Relaxed structures: W2MoSi6

Films of W2MoSi6 with (100) faces were cut to different thicknesses. Each has the bulk's composition, and bare surfaces. Indices refer to the conventional cell of the ordered crystal (C2/m). On the tetragonal axes of the simpler crystal in which Mo and W aren't told apart, (100) is of the type {001}. The in-plane lattice was held at the bulk's, and all atoms relaxed.

The (100) surface of W2MoSi6 (C2/m), 3.9 Å film, relaxed in r2SCAN:
9
Lattice="9.6338 0 0 0 3.2059 0 0 0 15.5879" pbc="T T F"
Si 7.935 0 6.4
Si 2.148 0 6.571
Si 4.434 0 6.779
W 0.18 1.603 7.101
Mo 6.422 1.603 7.794
W 3.031 1.603 8.487
Si 8.411 0 8.809
Si 1.063 0 9.017
Si 4.909 0 9.188

The (100) surface of W2MoSi6 (C2/m), 7.8 Å film, relaxed in r2SCAN:
18
Lattice="9.6338 0 0 0 3.2059 0 0 0 19.4967" pbc="T T F"
Si 1.608 0 6.604
Si 4.816 0 6.615
Si 8.027 0 6.615
W 0.001 1.603 7.834
W 3.209 1.603 7.834
Mo 6.424 1.603 7.829
Si 1.605 0 9.121
Si 4.82 0 9.121
Si 8.026 0 9.121
Si 3.212 1.603 10.376
Si 6.424 1.603 10.376
Si 9.631 1.603 10.376
W 1.608 0 11.663
W 4.816 0 11.663
Mo 8.026 0 11.667
Si 0 1.603 12.881
Si 3.209 1.603 12.893
Si 6.424 1.603 12.882

The (100) surface of W2MoSi6 (C2/m), 11.7 Å film, relaxed in r2SCAN:
27
Lattice="9.6338 0 0 0 3.2059 0 0 0 23.4055" pbc="T T F"
Si 1.608 0 6.598
Si 4.814 0 6.605
Si 8.029 0 6.606
W 0.002 1.603 7.83
W 3.209 1.603 7.83
Mo 6.423 1.603 7.821
Si 1.604 0 9.105
Si 4.821 0 9.102
Si 8.026 0 9.102
Si 3.216 1.603 10.399
Si 6.424 1.603 10.4
Si 9.628 1.603 10.401
W 1.604 0 11.705
W 4.818 0 11.701
Mo 8.028 0 11.703
Si 3.206 1.603 13.006
Si 6.428 1.603 13.005
Si 9.632 1.603 13.005
Si 1.601 0 14.303
Si 4.818 0 14.3
Si 8.03 0 14.304
W 3.213 1.603 15.575
W 6.421 1.603 15.575
Mo 9.633 1.603 15.585
Si 1.608 0 16.8
Si 4.814 0 16.807
Si 8.027 0 16.8

The (100) surface of W2MoSi6 (C2/m), 15.6 Å film, relaxed in r2SCAN:
36
Lattice="9.6338 0 0 0 3.2059 0 0 0 27.3142" pbc="T T F"
Si 1.607 0 6.591
Si 4.815 0 6.599
Si 8.028 0 6.598
W 0.001 1.603 7.832
W 3.209 1.603 7.834
Mo 6.423 1.603 7.824
Si 1.604 0 9.102
Si 4.82 0 9.1
Si 8.026 0 9.099
Si 3.215 1.603 10.396
Si 6.424 1.603 10.397
Si 9.628 1.603 10.396
W 1.605 0 11.705
W 4.818 0 11.702
Mo 8.028 0 11.701
Si 3.206 1.603 12.989
Si 6.429 1.603 12.986
Si 9.632 1.603 12.985
Si 1.599 0 14.328
Si 4.821 0 14.325
Si 8.03 0 14.329
Mo 0 1.603 15.613
W 3.21 1.603 15.612
W 6.423 1.603 15.61
Si 1.603 0 16.917
Si 4.813 0 16.918
Si 8.034 0 16.918
Si 0.001 1.603 18.215
Si 3.207 1.603 18.214
Si 6.424 1.603 18.212
Mo 1.605 0 19.49
W 4.818 0 19.481
W 8.026 0 19.483
Si 0 1.603 20.716
Si 3.212 1.603 20.716
Si 6.42 1.603 20.723
